Orthorhombic Nb3C from first principles

This crystal was built from V3C (Cmcm) by replacing V by Nb.

We optimised the atoms and lattice with plane-wave r2SCAN, keeping the symmetry. For comparison we relaxed it with the hybrid HSE06 and PBEsol.

Computing times, on virtual CPUs of a shared Intel Xeon server
Method | k-points | One run
r2SCAN | 14×14×6 | 91 s on 2 CPUs
PBEsol | 14×14×6 | 1.8 min on 1 CPU
r2SCAN+D3(BJ)-ATM | 14×14×6 | 1.7 min on 1 CPU
HSE06 | 11×11×5 | 82 s on 8 CPUs
HSE12s | 11×11×5 | 73 s on 8 CPUs
One run is the wall time to compute the 8-atom cell from scratch, at fixed geometry with those k-points, plus any analysis of its bands, orbitals and charges, which differs between methods.

The formation energy's elemental references include diamond-cubic C. The resistivity is only the part that phonons cause in a perfect, ordered crystal, by the Boltzmann equation with harmonic phonons and no thermal expansion. In tests, half of 74 compounds measured 1.1 to 2 times r2SCAN's value, or 1.2 to 2.1 times PBEsol's, in part from their defects. A quarter measured more, carbides often several times as much, and a few about a third less than was computed. The mean over directions is the inverse of the mean conductivity, and is near a polycrystal's value. HSE06 tends to make a metal's bands too wide and its moments too large, so a GGA is often nearer to measurement.

Formation energy (eV/atom): r2SCAN gives −0.186, HSE06 gives −0.220, PBEsol gives −0.157
Volume per atom (Å³): r2SCAN gives 14.47, HSE06 gives 14.28, PBEsol gives 14.11
Resistivity from phonons at 300 K (mean over directions), in μΩ cm: r2SCAN gives 26.6, PBEsol gives 25.9
Bulk modulus (GPa): PBEsol gives 230

It has no band gap in r2SCAN, and the states at the Fermi level are mainly Nb d. It has none in HSE06 or HSE12s either.

At 0 K, r2SCAN finds no imaginary vibration in a supercell of 256 atoms.

The crystal is orthorhombic (Cmcm). Its primitive cell in extended XYZ format, in Å:
8
Lattice="1.6283 -4.7032 0 1.6283 4.7032 0 0 0 7.5603" pbc="T T T"
C 1.628 2.477 1.89
C 1.628 -2.477 5.67
Nb 1.628 -4.259 1.89
Nb 1.628 4.259 5.67
Nb 1.628 -1.403 0.442
Nb 1.628 1.403 7.119
Nb 1.628 1.403 4.222
Nb 1.628 -1.403 3.338